Computed properties of Ti2Ni3PdSi2Ge2 (C2)

Ti2Ni3PdSi2Ge2 was derived from TiNi2Si2 (I4/mmm) by making a 1 + 1 superlattice of Si and Ge (001) planes (on the ordered crystal's own axes), then replacing 25% of the Ni by Pd in an ordered pattern.

r2SCAN: meta-GGA DFT (VASP), gave the structure
PBEsol: plane-wave DFT (VASP), relaxed for itself

Computing times, on virtual CPUs of a shared AMD EPYC server
Method | k-points | One run
r2SCAN (VASP) | 7×6×7 | not given
r2SCAN (GPAW) | 7×6×7 | 25 min on 8 CPUs
PBEsol (VASP) | 7×6×7 | not given
MS-PBEl (VASP) | 7×6×7 | not given
One run is the wall time to compute the 10-atom cell from scratch, at fixed geometry with those k-points, plus any analysis of its bands, orbitals and charges, which differs between methods.

The properties listed below are for a state with no moment on Ni. The density of states is a broadened average over interpolated bands, and can be 20% or more from the value at the Fermi level itself.

The crystal is monoclinic (C2). Its primitive cell in JSON:
{"lattice_angstrom": [[-3.7317, 3.6546, 0.0], [3.7287, 3.6515, 0.0], [-1.8659, 1.8273, -5.1124]], "species": ["Ge", "Ge", "Si", "Si", "Ti", "Ti", "Pd", "Ni", "Ni", "Ni"], "fractional": [[0.372, 0.0131, 0.2225], [0.9055, 0.4869, 0.2225], [0.1074, 0.4914, 0.7716], [0.621, 0.0086, 0.7716], [0.008, 0.9994, 0.9775], [0.5146, 0.5006, 0.9775], [0.502, 0.75, 0.496], [0.9938, 0.25, 0.5125], [0.9864, 0.75, 0.5272], [0.4893, 0.25, 0.5214]]}

Property | Method and value
Formation energy (eV/atom) | r2SCAN gives −0.491, PBEsol gives −0.544
Volume per atom (Å³) | r2SCAN gives 13.93, PBEsol gives 13.75
Density of states within 0.4 eV of E_F (states/eV per atom) | r2SCAN gives 0.66, PBEsol gives 0.69

It has no band gap in r2SCAN, and the states at the Fermi level are mainly Ni d and Ti d.

At 0 K, the machine-learned potential PET-OMat-S finds no imaginary vibration in a supercell of 80 atoms. Its r2SCAN energy of mixing from TiNi2SiGe and TiPd2SiGe in the I4mm structure is +15 meV/atom.